Relaxed structures: MgCdZn4Te6

In MgCdZn4Te6, one Zn atom in 12 (site 4 of 4) was replaced by Ag or Hg. All runs used one cell of 36 atoms, in which the atoms and the lattice relaxed.

MgCdZn4Te6 (P3m1), relaxed in r2SCAN (our DFT code):
{"group": "P3m1", "cell": {"a": 4.407, "c": 21.749}, "sites": [["Cd", "1b", "1/3", "2/3", 0.9216], ["Mg", "1c", "2/3", "1/3", 0.5805], ["Te", "1a", 0, 0, 0.3724], ["Te", "1a", 0, 0, 0.8698], ["Te", "1b", "1/3", "2/3", 0.0513], ["Te", "1b", "1/3", "2/3", 0.5329], ["Te", "1c", "2/3", "1/3", 0.2119], ["Te", "1c", "2/3", "1/3", 0.7093], ["Zn", "1a", 0, 0, 0.2506], ["Zn", "1a", 0, 0, 0.7485], ["Zn", "1b", "1/3", "2/3", 0.411], ["Zn", "1c", "2/3", "1/3", 0.0901]]}

MgCdZn4Te6 (P3m1), relaxed in PBEsol (our DFT code):
{"group": "P3m1", "cell": {"a": 4.371, "c": 21.591}, "sites": [["Cd", "1b", "1/3", "2/3", 0.078], ["Mg", "1c", "2/3", "1/3", 0.419], ["Te", "1a", 0, 0, 0.1295], ["Te", "1a", 0, 0, 0.6281], ["Te", "1b", "1/3", "2/3", 0.468], ["Te", "1b", "1/3", "2/3", 0.9487], ["Te", "1c", "2/3", "1/3", 0.2897], ["Te", "1c", "2/3", "1/3", 0.7884], ["Zn", "1a", 0, 0, 0.2508], ["Zn", "1a", 0, 0, 0.7499], ["Zn", "1b", "1/3", "2/3", 0.5897], ["Zn", "1c", "2/3", "1/3", 0.9102]]}

MgCdZn4Te6 (P3m1), relaxed in N12 (VASP):
{"group": "P3m1", "cell": {"a": 4.385, "c": 21.622}, "sites": [["Cd", "1b", "1/3", "2/3", 0.0787], ["Mg", "1c", "2/3", "1/3", 0.4191], ["Te", "1a", 0, 0, 0.1302], ["Te", "1a", 0, 0, 0.6275], ["Te", "1b", "1/3", "2/3", 0.4666], ["Te", "1b", "1/3", "2/3", 0.9489], ["Te", "1c", "2/3", "1/3", 0.2908], ["Te", "1c", "2/3", "1/3", 0.7882], ["Zn", "1a", 0, 0, 0.2518], ["Zn", "1a", 0, 0, 0.7494], ["Zn", "1b", "1/3", "2/3", 0.5886], ["Zn", "1c", "2/3", "1/3", 0.9101]]}

Ag substituting for Zn (site 4 of 4) in MgCdZn4Te6 (P3m1), 1 in 12, relaxed in r2SCAN (our DFT code):
{"group": "P31m", "cell": {"a": 7.648, "c": 21.741}, "sites": [["Ag", "1a", 0, 0, 0.0871], ["Cd", "3c", 0, 0.663, 0.9221], ["Mg", "1a", 0, 0, 0.5801], ["Mg", "2b", "1/3", "2/3", 0.5805], ["Te", "1a", 0, 0, 0.215], ["Te", "1a", 0, 0, 0.709], ["Te", "2b", "1/3", "2/3", 0.2121], ["Te", "2b", "1/3", "2/3", 0.7095], ["Te", "3c", 0, 0.3303, 0.8696], ["Te", "3c", 0, 0.3341, 0.3732], ["Te", "3c", 0, 0.6542, 0.0504], ["Te", "3c", 0, 0.6665, 0.5333], ["Zn", "2b", "1/3", "2/3", 0.0893], ["Zn", "3c", 0, 0.332, 0.2506], ["Zn", "3c", 0, 0.3329, 0.7483], ["Zn", "3c", 0, 0.6672, 0.4111]]}

Ag substituting for Zn (site 4 of 4) in MgCdZn4Te6 (P3m1), 1 in 12, relaxed in PBEsol (our DFT code):
{"group": "P31m", "cell": {"a": 7.582, "c": 21.573}, "sites": [["Ag", "1a", 0, 0, 0.0873], ["Cd", "3c", 0, 0.6627, 0.9226], ["Mg", "1a", 0, 0, 0.5806], ["Mg", "2b", "1/3", "2/3", 0.581], ["Te", "1a", 0, 0, 0.2142], ["Te", "1a", 0, 0, 0.71], ["Te", "2b", "1/3", "2/3", 0.2116], ["Te", "2b", "1/3", "2/3", 0.7106], ["Te", "3c", 0, 0.33, 0.8703], ["Te", "3c", 0, 0.3341, 0.3725], ["Te", "3c", 0, 0.6566, 0.0507], ["Te", "3c", 0, 0.6665, 0.5324], ["Zn", "2b", "1/3", "2/3", 0.0889], ["Zn", "3c", 0, 0.3321, 0.25], ["Zn", "3c", 0, 0.3329, 0.7491], ["Zn", "3c", 0, 0.6672, 0.4103]]}

Ag substituting for Zn (site 4 of 4) in MgCdZn4Te6 (P3m1), 1 in 12, relaxed in N12 (VASP):
{"group": "P31m", "cell": {"a": 7.609, "c": 21.618}, "sites": [["Ag", "1a", 0, 0, 0.9132], ["Cd", "3c", 0, 0.3375, 0.0781], ["Mg", "1a", 0, 0, 0.4195], ["Mg", "2b", "1/3", "2/3", 0.4191], ["Te", "1a", 0, 0, 0.291], ["Te", "1a", 0, 0, 0.7855], ["Te", "2b", "1/3", "2/3", 0.2905], ["Te", "2b", "1/3", "2/3", 0.788], ["Te", "3c", 0, 0.3334, 0.4661], ["Te", "3c", 0, 0.3447, 0.9498], ["Te", "3c", 0, 0.666, 0.6267], ["Te", "3c", 0, 0.67, 0.1305], ["Zn", "2b", "1/3", "2/3", 0.9109], ["Zn", "3c", 0, 0.3329, 0.5886], ["Zn", "3c", 0, 0.6671, 0.252], ["Zn", "3c", 0, 0.6682, 0.7494]]}

Ag substituting for Zn (site 4 of 4) in MgCdZn4Te6 (P3m1), 1 in 12, relaxed in HSE06 (our DFT code):
{"group": "P31m", "cell": {"a": 7.669, "c": 21.853}, "sites": [["Ag", "1a", 0, 0, 0.9123], ["Cd", "3c", 0, 0.3375, 0.0787], ["Mg", "1a", 0, 0, 0.4197], ["Mg", "2b", "1/3", "2/3", 0.4194], ["Te", "1a", 0, 0, 0.2914], ["Te", "1a", 0, 0, 0.785], ["Te", "2b", "1/3", "2/3", 0.2909], ["Te", "2b", "1/3", "2/3", 0.7879], ["Te", "3c", 0, 0.3334, 0.4659], ["Te", "3c", 0, 0.345, 0.9509], ["Te", "3c", 0, 0.6657, 0.6263], ["Te", "3c", 0, 0.67, 0.1307], ["Zn", "2b", "1/3", "2/3", 0.9101], ["Zn", "3c", 0, 0.3327, 0.5882], ["Zn", "3c", 0, 0.6671, 0.2522], ["Zn", "3c", 0, 0.6687, 0.7488]]}

Hg substituting for Zn (site 4 of 4) in MgCdZn4Te6 (P3m1), 1 in 12, relaxed in r2SCAN (our DFT code):
{"group": "P31m", "cell": {"a": 7.665, "c": 21.823}, "sites": [["Cd", "3c", 0, 0.6636, 0.9193], ["Hg", "1a", 0, 0, 0.0893], ["Mg", "1a", 0, 0, 0.5803], ["Mg", "2b", "1/3", "2/3", 0.5806], ["Te", "1a", 0, 0, 0.2186], ["Te", "1a", 0, 0, 0.7085], ["Te", "2b", "1/3", "2/3", 0.2125], ["Te", "2b", "1/3", "2/3", 0.7091], ["Te", "3c", 0, 0.3308, 0.8685], ["Te", "3c", 0, 0.3345, 0.374], ["Te", "3c", 0, 0.6484, 0.0485], ["Te", "3c", 0, 0.6667, 0.5336], ["Zn", "2b", "1/3", "2/3", 0.0907], ["Zn", "3c", 0, 0.3327, 0.7475], ["Zn", "3c", 0, 0.3359, 0.2525], ["Zn", "3c", 0, 0.6672, 0.4121]]}

Hg substituting for Zn (site 4 of 4) in MgCdZn4Te6 (P3m1), 1 in 12, relaxed in PBEsol (our DFT code):
{"group": "P31m", "cell": {"a": 7.603, "c": 21.662}, "sites": [["Cd", "3c", 0, 0.3365, 0.0803], ["Hg", "1a", 0, 0, 0.9108], ["Mg", "1a", 0, 0, 0.4193], ["Mg", "2b", "1/3", "2/3", 0.4189], ["Te", "1a", 0, 0, 0.2905], ["Te", "1a", 0, 0, 0.7817], ["Te", "2b", "1/3", "2/3", 0.2899], ["Te", "2b", "1/3", "2/3", 0.7879], ["Te", "3c", 0, 0.3333, 0.4672], ["Te", "3c", 0, 0.351, 0.9516], ["Te", "3c", 0, 0.6655, 0.6265], ["Te", "3c", 0, 0.6693, 0.1309], ["Zn", "2b", "1/3", "2/3", 0.9095], ["Zn", "3c", 0, 0.3327, 0.5886], ["Zn", "3c", 0, 0.6639, 0.748], ["Zn", "3c", 0, 0.6673, 0.2519]]}

Hg substituting for Zn (site 4 of 4) in MgCdZn4Te6 (P3m1), 1 in 12, relaxed in N12 (VASP):
{"group": "P31m", "cell": {"a": 7.63, "c": 21.697}, "sites": [["Cd", "3c", 0, 0.3364, 0.0811], ["Hg", "1a", 0, 0, 0.9106], ["Mg", "1a", 0, 0, 0.4191], ["Mg", "2b", "1/3", "2/3", 0.419], ["Te", "1a", 0, 0, 0.2913], ["Te", "1a", 0, 0, 0.7812], ["Te", "2b", "1/3", "2/3", 0.2909], ["Te", "2b", "1/3", "2/3", 0.7882], ["Te", "3c", 0, 0.3332, 0.4656], ["Te", "3c", 0, 0.3513, 0.9521], ["Te", "3c", 0, 0.6654, 0.626], ["Te", "3c", 0, 0.6692, 0.1314], ["Zn", "2b", "1/3", "2/3", 0.9102], ["Zn", "3c", 0, 0.3328, 0.5873], ["Zn", "3c", 0, 0.6635, 0.7478], ["Zn", "3c", 0, 0.6672, 0.2526]]}

Hg substituting for Zn (site 4 of 4) in MgCdZn4Te6 (P3m1), 1 in 12, relaxed in HSE06 (our DFT code):
{"group": "P31m", "cell": {"a": 7.693, "c": 21.874}, "sites": [["Cd", "3c", 0, 0.6638, 0.9189], ["Hg", "1a", 0, 0, 0.0889], ["Mg", "1a", 0, 0, 0.5805], ["Mg", "2b", "1/3", "2/3", 0.5807], ["Te", "1a", 0, 0, 0.2178], ["Te", "1a", 0, 0, 0.7085], ["Te", "2b", "1/3", "2/3", 0.2123], ["Te", "2b", "1/3", "2/3", 0.7089], ["Te", "3c", 0, 0.331, 0.8689], ["Te", "3c", 0, 0.3344, 0.3742], ["Te", "3c", 0, 0.6505, 0.048], ["Te", "3c", 0, 0.6667, 0.5344], ["Zn", "2b", "1/3", "2/3", 0.0901], ["Zn", "3c", 0, 0.3328, 0.7474], ["Zn", "3c", 0, 0.3357, 0.2523], ["Zn", "3c", 0, 0.6671, 0.4125]]}
